Monoclinic In2AlGa3P4As2 from first principles

This crystal was modelled from InAl2P2Sb (Imm2; itself made from AlP by substitution) by replacing Sb by As, then replacing 75% of the Al by Ga in an ordered pattern.

Method
We optimised the atoms and lattice with plane-wave HSE06 in our DFT code, keeping the symmetry. For comparison we relaxed it with r2SCAN (our DFT code) and r2SCAN+SOC (our DFT code).

Computing times, on virtual CPUs of a shared AMD EPYC server
Method | k-points | One run
HSE06 (our DFT code) | 3×3×3 | 73 s on 2 CPUs
r2SCAN (our DFT code) | 5×5×5 | 2.5 min on 1 CPU
r2SCAN+SOC (our DFT code) | 5×5×5 | 4.2 min on 2 CPUs
One run is the wall time to compute the 12-atom cell from scratch, at fixed geometry with those k-points, plus any analysis of its bands, orbitals and charges, which differs between methods. Semilocal runs correct the energies, forces and stresses of HSE06 (our DFT code) for a coarse k-mesh, and a single run's time leaves them out.

The formation energy's elemental references include orthorhombic P. The HSE06 k-mesh is coarse, which can put its gap about 0.05 eV off.

Structure
{"space_group": "C2 (No. 5)", "abc_angstrom": [5.667, 17.12, 5.667], "angles": [90, 90.18, 90], "sites": [["Ga", "2a", 0, 0.9958, 0], ["Al", "2b", 0, 0.4961, 0.5], ["Ga", "2b", 0, 0.8411, 0.5], ["Ga", "2a", 0, 0.3411, 0], ["P", "4c", 0.2503, 0.0724, 0.2502], ["P", "4c", 0.2498, 0.4189, 0.2503], ["In", "2a", 0, 0.6627, 0], ["In", "2b", 0, 0.1626, 0.5], ["As", "4c", 0.2499, 0.2589, 0.7499]]}

Stability
At 0 K, PBEsol in our DFT code finds no imaginary vibration at the zone centre.

Properties
Method | Band gap (eV) | Formation energy (eV/atom) | Volume per atom (Å³) | Bulk modulus (GPa)
HSE06 | 1.70 | −0.458 | 22.91 | 76
r2SCAN | 1.35 | −0.473 | 22.84 | 76
r2SCAN+SOC | 1.33 | −0.474 | 22.83 | n/a

In HSE06 the gap is direct in this ordered cell. Local-orbital LDA in the program CP2K disagrees on the band gap, giving 0.64 eV. OptB88-vdW in the program VASP disagrees on the band gap, giving 0.76 eV.